Relaxed structures: NbSnS2Se2

In NbSnS2Se2 at 3 GPa, every Sn atom was replaced by Ti, Mo or Pt. Each began in the structure of NbSnS2Se2, and the atoms and the lattice relaxed at 3 GPa within its symmetry.

NbSnS2Se2 (R3m), at 3 GPa, relaxed in r2SCAN+rVV10 (VASP):
{"group": "R3m", "cell": {"a": 3.495, "c": 35.782}, "sites": [["Nb", "3a", 0, 0, 0.5044], ["S", "3a", 0, 0, 0.2844], ["S", "3a", 0, 0, 0.8782], ["Se", "3a", 0, 0, 0.378], ["Se", "3a", 0, 0, 0.7908], ["Sn", "3a", 0, 0, 0.9954]]}

NbTiS2Se2 (R3m), at 3 GPa, relaxed in r2SCAN+rVV10 (VASP):
{"group": "R3m", "cell": {"a": 3.374, "c": 35.77}, "sites": [["Nb", "3a", 0, 0, 0.5038], ["S", "3a", 0, 0, 0.2888], ["S", "3a", 0, 0, 0.879], ["Se", "3a", 0, 0, 0.3751], ["Se", "3a", 0, 0, 0.7893], ["Ti", "3a", 0, 0, 0.9953]]}

NbTiS2Se2 (R3m), at 3 GPa, relaxed in rev-vdW-DF2 (VASP):
{"group": "R3m", "cell": {"a": 3.36, "c": 35.396}, "sites": [["Nb", "3a", 0, 0, 0.5038], ["S", "3a", 0, 0, 0.2882], ["S", "3a", 0, 0, 0.8799], ["Se", "3a", 0, 0, 0.376], ["Se", "3a", 0, 0, 0.7882], ["Ti", "3a", 0, 0, 0.9952]]}

NbMoS2Se2 (R3m), at 3 GPa, relaxed in r2SCAN+rVV10 (VASP):
{"group": "R3m", "cell": {"a": 3.295, "c": 36.168}, "sites": [["Mo", "3a", 0, 0, 0.0041], ["Nb", "3a", 0, 0, 0.4963], ["S", "3a", 0, 0, 0.1206], ["S", "3a", 0, 0, 0.712], ["Se", "3a", 0, 0, 0.2109], ["Se", "3a", 0, 0, 0.6248]]}

NbMoS2Se2 (R3m), at 3 GPa, relaxed in rev-vdW-DF2 (VASP):
{"group": "R3m", "cell": {"a": 3.284, "c": 35.885}, "sites": [["Mo", "3a", 0, 0, 0.9959], ["Nb", "3a", 0, 0, 0.5037], ["S", "3a", 0, 0, 0.2873], ["S", "3a", 0, 0, 0.8801], ["Se", "3a", 0, 0, 0.3761], ["Se", "3a", 0, 0, 0.7882]]}

NbPtS2Se2 (R3m), at 3 GPa, relaxed in r2SCAN+rVV10 (VASP):
{"group": "R3m", "cell": {"a": 3.432, "c": 33.637}, "sites": [["Nb", "3a", 0, 0, 0.4967], ["Pt", "3a", 0, 0, 0.0039], ["S", "3a", 0, 0, 0.1194], ["S", "3a", 0, 0, 0.7114], ["Se", "3a", 0, 0, 0.213], ["Se", "3a", 0, 0, 0.6243]]}

NbPtS2Se2 (R3m), at 3 GPa, relaxed in rev-vdW-DF2 (VASP):
{"group": "R3m", "cell": {"a": 3.424, "c": 33.498}, "sites": [["Nb", "3a", 0, 0, 0.4966], ["Pt", "3a", 0, 0, 0.0042], ["S", "3a", 0, 0, 0.1187], ["S", "3a", 0, 0, 0.7124], ["Se", "3a", 0, 0, 0.2135], ["Se", "3a", 0, 0, 0.6232]]}
